Relaxed structures: WMoTe4

In a sheet of WMoTe4, every W atom was replaced by Nb or Ta. Each began in the structure of WMoTe4, and the atoms and the in-plane lattice relaxed within its symmetry.

A sheet of NbMoTe4, relaxed in PBEsol (VASP):
6
Lattice="3.5308 0 0 0 6.0982 0 0 0 16.6308" pbc="T T F"
Te 0 0.992 6.403
Te 1.765 4.085 6.537
Nb 1.765 1.944 8.315
Mo 0 5.171 8.315
Te 1.765 4.085 10.094
Te 0 0.992 10.228

A sheet of TaMoTe4, relaxed in PBEsol (VASP):
6
Lattice="3.5392 0 0 0 6.125 0 0 0 16.6308" pbc="T T F"
Te 0 1.001 6.414
Te 1.77 4.101 6.542
Ta 1.77 1.953 8.315
Mo 0 5.186 8.315
Te 1.77 4.101 10.089
Te 0 1.001 10.217

A sheet of TaMoTe4, relaxed in r2SCAN (GPAW):
6
Lattice="3.6298 0 0 0 6.2848 0 0 0 16.6308" pbc="T T F"
Te 0 1.028 6.467
Te 1.815 4.21 6.56
Ta 1.815 2.027 8.315
Mo 0 5.295 8.315
Te 1.815 4.21 10.071
Te 0 1.028 10.164
